Computed properties of Hf3TiW4As8 (Cm)

Hf3TiW4As8 was derived from TiMoAs2 (Pmc21) by replacing Mo by W, then replacing 75% of the Ti by Hf in an ordered pattern.

The geometry is from r2SCAN (VASP, 450 eV cutoff) under symmetry constraints. Values from PBEsol (GPAW) and the machine-learned potential PET-OMAD-S follow a separate relaxation.

Computing times, on virtual CPUs of a shared Intel Xeon server
Method | k-points | One run
r2SCAN (VASP) | 5×5×5 | not given
PBEsol (GPAW) | 5×5×5 | 2.6 min on 8 CPUs
MGGAC (VASP) | 5×5×5 | not given
PET-OMAD-S | n/a | under 1 s on 1 CPU
One run is the wall time to compute the 16-atom cell from scratch, at fixed geometry with those k-points, plus any analysis of its bands, orbitals and charges, which differs between methods.

The density of states is a broadened average over interpolated bands, and can be 20% or more from the value at the Fermi level itself.

The crystal is monoclinic (Cm). Its primitive cell in extended XYZ format, in Å:
16
Lattice="0 0 6.9542 6.2791 0.0076 -3.4771 0.0082 6.488 3.4771" pbc="T T T"
Hf 0.003 0.402 6.954
Hf 6.279 0.438 0
Hf 3.145 6.077 6.954
Ti 3.132 6.04 3.477
As 4.36 2.179 0
As 4.394 2.194 3.477
As 1.25 4.301 6.954
As 1.269 4.327 3.477
As 1.904 1.233 5.241
As 1.904 1.233 1.713
As 4.988 5.27 5.185
As 4.988 5.27 1.77
W 6.199 2.862 -1.73
W 6.199 2.862 1.73
W 3.055 3.642 5.206
W 3.055 3.642 1.748

At 0 K, PET-OMAD-S finds no imaginary vibration in a supercell of 32 atoms. Its r2SCAN energy of mixing from TiWAs2 and HfWAs2 in the Pmc21 structure is +5 meV/atom.

Property | r2SCAN | PBEsol | PET-OMAD-S
Formation energy (eV/atom) | −0.519 | −0.489 | −0.470
Volume per atom (Å³) | 17.71 | 17.30 | 17.34
Bulk modulus (GPa) | n/a | n/a | 148
Density of states within 0.4 eV of E_F (states/eV per atom) | 0.37 | 0.40 | n/a

It has no band gap in r2SCAN.